Relaxed structures: TaWS4

The amount of As in TaWS4 was varied, by putting it in place of one S atom (site 4 of 4) in cells of 36 and 12 atoms. In each cell the atoms and the lattice relaxed.

TaWS4 (P-3m1), relaxed in LDA (GPAW):
{"group": "P-3m1", "cell": {"a": 3.196, "c": 23.976}, "sites": [["S", "2d", "1/3", "2/3", 0.0595], ["S", "2d", "1/3", "2/3", 0.1911], ["S", "2d", "1/3", "2/3", 0.5609], ["S", "2d", "1/3", "2/3", 0.6888], ["Ta", "2d", "1/3", "2/3", 0.8748], ["W", "2d", "1/3", "2/3", 0.3752]]}

As substituting for S (site 4 of 4) in TaWS4 (P-3m1), 4.17% As, relaxed in r2SCAN+D3(BJ) (VASP):
{"group": "P31m", "cell": {"a": 5.624, "c": 24.709}, "sites": [["As", "1a", 0, 0, 0.1967], ["S", "1a", 0, 0, 0.0606], ["S", "1a", 0, 0, 0.5627], ["S", "1a", 0, 0, 0.6868], ["S", "2b", "1/3", "2/3", 0.0596], ["S", "2b", "1/3", "2/3", 0.1875], ["S", "2b", "1/3", "2/3", 0.5627], ["S", "2b", "1/3", "2/3", 0.6868], ["S", "3c", 0, 0.3331, 0.9373], ["S", "3c", 0, 0.3333, 0.3147], ["S", "3c", 0, 0.3333, 0.4389], ["S", "3c", 0, 0.3334, 0.8099], ["Ta", "1a", 0, 0, 0.8736], ["Ta", "2b", "1/3", "2/3", 0.8737], ["Ta", "3c", 0, 0.3331, 0.1238], ["W", "1a", 0, 0, 0.3768], ["W", "2b", "1/3", "2/3", 0.3769], ["W", "3c", 0, 0.3333, 0.6247]]}

As substituting for S (site 4 of 4) in TaWS4 (P-3m1), 4.17% As, relaxed in rev-vdW-DF2 (VASP):
{"group": "P31m", "cell": {"a": 5.617, "c": 24.712}, "sites": [["As", "1a", 0, 0, 0.1985], ["S", "1a", 0, 0, 0.0594], ["S", "1a", 0, 0, 0.5623], ["S", "1a", 0, 0, 0.6878], ["S", "2b", "1/3", "2/3", 0.0582], ["S", "2b", "1/3", "2/3", 0.1877], ["S", "2b", "1/3", "2/3", 0.5623], ["S", "2b", "1/3", "2/3", 0.6878], ["S", "3c", 0, 0.3331, 0.938], ["S", "3c", 0, 0.3333, 0.3143], ["S", "3c", 0, 0.3333, 0.4399], ["S", "3c", 0, 0.3334, 0.8091], ["Ta", "1a", 0, 0, 0.8735], ["Ta", "2b", "1/3", "2/3", 0.8737], ["Ta", "3c", 0, 0.3333, 0.1229], ["W", "1a", 0, 0, 0.3771], ["W", "2b", "1/3", "2/3", 0.3771], ["W", "3c", 0, 0.3333, 0.625]]}

As substituting for S (site 4 of 4) in TaWS4 (P-3m1), 12.5% As, relaxed in r2SCAN+D3(BJ) (VASP):
12
Lattice="1.6021 -2.7749 0 1.6021 2.7749 0 0 0 25.2881" pbc="T T T"
S 1.602 0.925 1.294
Ta 1.602 -0.925 2.868
As 1.602 0.925 4.946
S 1.602 -0.925 8.135
W 1.602 0.925 9.685
S 1.602 -0.925 11.234
S 1.602 0.925 14.302
W 1.602 -0.925 15.851
S 1.602 0.925 17.399
S 1.602 -0.925 20.416
Ta 1.602 0.925 22.005
S 1.602 -0.925 23.594

As substituting for S (site 4 of 4) in TaWS4 (P-3m1), 12.5% As, relaxed in rev-vdW-DF2 (VASP):
12
Lattice="1.6014 -2.7737 0 1.6014 2.7737 0 0 0 25.2848" pbc="T T T"
S 1.601 0.925 1.269
Ta 1.601 -0.925 2.865
As 1.601 0.925 4.967
S 1.601 -0.925 8.118
W 1.601 0.925 9.685
S 1.601 -0.925 11.251
S 1.601 0.925 14.288
W 1.601 -0.925 15.854
S 1.601 0.925 17.418
S 1.601 -0.925 20.39
Ta 1.601 0.925 21.998
S 1.601 -0.925 23.605

As substituting for S (site 4 of 4) in TaWS4 (P-3m1), 12.5% As, relaxed in LDA (GPAW):
12
Lattice="1.5768 -2.7311 0 1.5768 2.7311 0 0 0 24.6653" pbc="T T T"
S 1.577 0.91 1.215
Ta 1.577 -0.91 2.794
As 1.577 0.91 4.866
S 1.577 -0.91 7.893
W 1.577 0.91 9.443
S 1.577 -0.91 10.992
S 1.577 0.91 13.923
W 1.577 -0.91 15.471
S 1.577 0.91 17.019
S 1.577 -0.91 19.866
Ta 1.577 0.91 21.459
S 1.577 -0.91 23.051
